Relaxed structures: TaW4Mo

Films of TaW4Mo were cut with (001) or (010) faces. Each has the bulk's composition, and bare surfaces. Indices refer to the conventional cell of the ordered crystal (P21/m). The in-plane lattice was held at the bulk's, and all atoms relaxed.

TaW4Mo (P21/m), relaxed in PBEsol:
{"group": "P2_1/m", "cell": {"a": 5.495, "b": 4.469, "c": 7.764, "beta": 90.05}, "sites": [["Mo", "2e", 0.3333, 0.25, 0.9142], ["Ta", "2e", 0.1676, 0.75, 0.0826], ["W", "2e", 0.0018, 0.25, 0.2555], ["W", "2e", 0.1662, 0.25, 0.5836], ["W", "2e", 0.3353, 0.75, 0.4191], ["W", "2e", 0.4997, 0.75, 0.7494]]}

TaW4Mo (P21/m), relaxed in r2SCAN+rVV10:
{"group": "P2_1/m", "cell": {"a": 5.51, "b": 4.486, "c": 7.781, "beta": 90.02}, "sites": [["Mo", "2e", 0.3333, 0.25, 0.914], ["Ta", "2e", 0.1674, 0.75, 0.0826], ["W", "2e", 0.0018, 0.25, 0.256], ["W", "2e", 0.1661, 0.25, 0.5836], ["W", "2e", 0.3353, 0.75, 0.4193], ["W", "2e", 0.5, 0.75, 0.7493]]}

The (001) surface of TaW4Mo (P21/m), 15.5 Å film, relaxed in r2SCAN:
24
Lattice="5.5241 0 0 0 4.4974 0 0 0 27.2463" pbc="T T F"
Ta 1.019 3.373 6.593
Mo 3.753 3.373 6.661
W 0.017 1.124 7.808
W 2.764 1.124 7.789
W 1.822 3.373 9.087
W 4.585 3.373 9.057
W 3.656 1.124 10.342
W 0.896 1.124 10.37
W 5.503 3.373 11.637
W 2.751 3.373 11.679
Mo 1.837 1.124 12.954
Ta 4.594 1.124 12.981
Ta 0.916 3.373 14.266
Mo 3.672 3.373 14.292
W 0.007 1.124 15.609
W 2.758 1.124 15.567
W 1.854 3.373 16.904
W 4.614 3.373 16.876
W 0.924 1.124 18.189
W 3.688 1.124 18.159
W 5.493 3.373 19.438
W 2.746 3.373 19.457
Mo 1.757 1.124 20.586
Ta 4.491 1.124 20.653

The (001) surface of TaW4Mo (P21/m), 15.5 Å film, relaxed in PBEsol:
24
Lattice="5.4955 0 0 0 4.4694 0 0 0 27.2463" pbc="T T F"
Ta 1.008 3.352 6.622
Mo 3.73 3.352 6.7
W 0.016 1.117 7.829
W 2.748 1.117 7.814
W 1.812 3.352 9.11
W 4.563 3.352 9.084
W 0.892 1.117 10.388
W 3.637 1.117 10.361
W 2.734 3.352 11.689
W 5.474 3.352 11.653
Mo 1.828 1.117 12.96
Ta 4.568 1.117 12.983
Ta 0.913 3.352 14.263
Mo 3.653 3.352 14.287
W 0.007 1.117 15.593
W 2.747 1.117 15.557
W 1.844 3.352 16.885
W 4.589 3.352 16.858
W 3.669 1.117 18.137
W 0.918 1.117 18.162
W 2.733 3.352 19.432
W 5.465 3.352 19.417
Mo 1.751 1.117 20.546
Ta 4.473 1.117 20.625

The (001) surface of TaW4Mo (P21/m), 15.5 Å film, relaxed in r2SCAN+rVV10:
24
Lattice="5.5097 0 0 0 4.4859 0 0 0 27.2463" pbc="T T F"
Ta 1.015 3.364 6.604
Mo 3.742 3.364 6.67
W 0.014 1.121 7.819
W 2.755 1.121 7.802
W 1.817 3.364 9.097
W 4.574 3.364 9.068
W 0.894 1.121 10.379
W 3.647 1.121 10.351
W 5.489 3.364 11.642
W 2.744 3.364 11.684
Mo 1.832 1.121 12.956
Ta 4.581 1.121 12.982
Ta 0.914 3.364 14.264
Mo 3.663 3.364 14.29
W 0.007 1.121 15.604
W 2.752 1.121 15.563
W 1.848 3.364 16.895
W 4.601 3.364 16.868
W 3.678 1.121 18.149
W 0.922 1.121 18.178
W 2.741 3.364 19.445
W 5.481 3.364 19.427
Mo 1.753 1.121 20.576
Ta 4.48 1.121 20.643

The (010) surface of TaW4Mo (P21/m), 8.9 Å film, relaxed in r2SCAN:
24
Lattice="7.7997 0.0023 0 -0.0035 5.5241 0 0 0 19.7042" pbc="T T F"
Mo 7.133 1.848 6.517
Ta 7.15 4.602 6.487
W 2.012 5.518 6.541
W 4.552 0.915 6.577
W 1.955 2.764 6.593
W 4.51 3.68 6.552
Ta 0.642 0.917 8.715
W 3.266 1.851 8.733
W 5.844 2.771 8.711
Mo 0.661 3.682 8.727
W 3.246 4.607 8.728
W 5.809 5.52 8.719
W 1.987 0.007 10.985
W 4.55 0.919 10.976
Mo 7.135 1.845 10.977
W 1.952 2.755 10.993
W 4.53 3.676 10.971
Ta 7.154 4.609 10.989
W 5.841 2.762 13.111
W 3.244 4.611 13.127
W 5.784 0.008 13.163
Ta 0.646 0.925 13.218
W 3.286 1.846 13.153
Mo 0.664 3.679 13.187

The (010) surface of TaW4Mo (P21/m), 8.9 Å film, relaxed in PBEsol:
24
Lattice="7.7642 0.0001 0 -0.005 5.4955 0 0 0 19.7042" pbc="T T F"
Mo 7.099 1.836 6.549
Ta 7.118 4.576 6.506
W 4.532 0.912 6.596
W 1.942 2.748 6.61
W 4.491 3.66 6.572
W 1.998 5.49 6.564
Ta 0.639 0.913 8.725
W 3.249 1.841 8.742
W 5.819 2.754 8.72
Mo 0.655 3.663 8.736
W 3.23 4.581 8.737
W 5.786 5.488 8.728
W 1.973 0.007 10.976
W 4.53 0.915 10.967
Mo 7.104 1.833 10.968
W 1.94 2.741 10.984
W 4.51 3.655 10.963
Ta 7.12 4.582 10.98
W 5.761 0.005 13.141
W 3.268 1.835 13.132
W 5.818 2.748 13.094
W 3.227 4.584 13.109
Ta 0.642 0.92 13.198
Mo 0.66 3.66 13.156

The (010) surface of TaW4Mo (P21/m), 8.9 Å film, relaxed in r2SCAN+rVV10:
24
Lattice="7.781 0.0022 0 -0.0035 5.5097 0 0 0 19.7042" pbc="T T F"
Mo 7.116 1.842 6.521
Ta 7.132 4.59 6.49
W 2.006 5.504 6.545
W 4.542 0.914 6.581
W 1.95 2.756 6.597
W 4.5 3.671 6.555
Ta 0.64 0.915 8.718
W 3.258 1.846 8.736
W 5.83 2.764 8.714
Mo 0.659 3.672 8.73
W 3.238 4.595 8.731
W 5.796 5.505 8.722
W 1.981 0.007 10.982
W 4.539 0.917 10.973
Mo 7.118 1.84 10.975
W 1.947 2.748 10.99
W 4.519 3.666 10.968
Ta 7.137 4.597 10.986
W 3.278 1.841 13.149
W 5.827 2.756 13.107
W 3.236 4.598 13.123
W 5.771 0.008 13.159
Ta 0.645 0.922 13.214
Mo 0.661 3.669 13.183
